Relaxed structures: InAlSb2

One point defect at a time was put into InAlSb2: Al vacancy; In-on-Sb antisite (next to 3 Al and 1 In); In interstitial. The perfect cell has 36 atoms. Its lattice was held, and the atoms relaxed.

A neutral Al vacancy in InAlSb2 (P3m1), 36-atom cell, relaxed in PBEsol (VASP):
{"group": "R3m", "cell": {"a": 13.411, "c": 22.083}, "sites": [["Al", "3a", 0, 0, 0.4448], ["Al", "3a", 0, 0, 0.7804], ["Al", "18c", 0.0014, 0.3342, 0.1115], ["In", "9b", 0.1963, 0.0981, 0.2729], ["In", "9b", 0.2204, 0.1102, 0.9526], ["In", "9b", 0.2221, 0.4443, 0.2802], ["Sb", "3a", 0, 0, 0.1805], ["Sb", "3a", 0, 0, 0.5659], ["Sb", "3a", 0, 0, 0.9016], ["Sb", "9b", 0.2157, 0.1079, 0.0813], ["Sb", "9b", 0.2194, 0.1097, 0.4037], ["Sb", "9b", 0.2211, 0.1106, 0.7416], ["Sb", "18c", 0.002, 0.3345, 0.9002]]}

A neutral In-on-Sb antisite (next to 3 Al and 1 In) in InAlSb2 (P3m1), 36-atom cell, relaxed in PBEsol (VASP):
{"group": "R3m", "cell": {"a": 13.411, "c": 22.083}, "sites": [["Al", "9b", 0.1104, 0.5552, 0.6651], ["Al", "9b", 0.1105, 0.5553, 0.0006], ["Al", "9b", 0.1111, 0.2222, 0.6657], ["In", "3a", 0, 0, 0.1756], ["In", "3a", 0, 0, 0.2999], ["In", "3a", 0, 0, 0.5002], ["In", "3a", 0, 0, 0.8338], ["In", "18c", 0.0014, 0.3311, 0.1675], ["Sb", "3a", 0, 0, 0.6282], ["Sb", "3a", 0, 0, 0.9615], ["Sb", "9b", 0.1082, 0.5541, 0.1211], ["Sb", "9b", 0.1087, 0.2175, 0.1192], ["Sb", "9b", 0.1108, 0.5554, 0.4535], ["Sb", "18c", 0.0001, 0.3341, 0.9618]]}

A neutral In interstitial in InAlSb2 (P3m1), 36-atom cell, spin-polarized, relaxed in PBEsol (VASP):
{"group": "R3m", "cell": {"a": 13.411, "c": 22.083}, "sites": [["Al", "9b", 0.2178, 0.4357, 0.8846], ["Al", "9b", 0.2209, 0.1104, 0.549], ["Al", "9b", 0.2221, 0.4442, 0.5496], ["In", "3a", 0, 0, 0.2775], ["In", "9b", 0.1049, 0.2099, 0.0545], ["In", "9b", 0.1084, 0.5542, 0.052], ["In", "9b", 0.1098, 0.2196, 0.7174], ["Sb", "9b", 0.1089, 0.2178, 0.8447], ["Sb", "9b", 0.1101, 0.5551, 0.1795], ["Sb", "9b", 0.1109, 0.5554, 0.8488], ["Sb", "9b", 0.2171, 0.4343, 0.0078], ["Sb", "9b", 0.2204, 0.4408, 0.6702], ["Sb", "9b", 0.2218, 0.1109, 0.6698]]}
